Relaxed structures: Hf4Al2CN

Biaxial strain was applied to Hf4Al2CN in the (0001) plane. Positive strain is tensile. The atoms and the rest of the lattice relaxed, so that the only stress is the imposed one.

Hf4Al2CN (P-3m1), -0.8% biaxial strain in the (0001) plane, relaxed in PBE (Quantum ESPRESSO):
{"group": "P-3m1", "cell": {"a": 3.216, "c": 14.402}, "sites": [["Al", "2d", "1/3", "2/3", 0.7482], ["C", "1a", 0, 0, 0], ["Hf", "2d", "1/3", "2/3", 0.0887], ["Hf", "2d", "1/3", "2/3", 0.4119], ["N", "1b", 0, 0, 0.5]]}

Hf4Al2CN (P-3m1), -1.6% biaxial strain in the (0001) plane, relaxed in PBE (Quantum ESPRESSO):
{"group": "P-3m1", "cell": {"a": 3.19, "c": 14.486}, "sites": [["Al", "2d", "1/3", "2/3", 0.7482], ["C", "1a", 0, 0, 0], ["Hf", "2d", "1/3", "2/3", 0.0887], ["Hf", "2d", "1/3", "2/3", 0.4117], ["N", "1b", 0, 0, 0.5]]}

Hf4Al2CN (P-3m1), -2.4% biaxial strain in the (0001) plane, relaxed in PBE (Quantum ESPRESSO):
{"group": "P-3m1", "cell": {"a": 3.164, "c": 14.564}, "sites": [["Al", "2d", "1/3", "2/3", 0.7482], ["C", "1a", 0, 0, 0], ["Hf", "2d", "1/3", "2/3", 0.0888], ["Hf", "2d", "1/3", "2/3", 0.4115], ["N", "1b", 0, 0, 0.5]]}

Hf4Al2CN (P-3m1), -2.4% biaxial strain in the (0001) plane, other dimensions held, relaxed in PBE (Quantum ESPRESSO):
{"group": "P-3m1", "cell": {"a": 3.164, "c": 14.304}, "sites": [["Al", "2d", "1/3", "2/3", 0.7483], ["C", "1a", 0, 0, 0], ["Hf", "2d", "1/3", "2/3", 0.0896], ["Hf", "2d", "1/3", "2/3", 0.4109], ["N", "1b", 0, 0, 0.5]]}
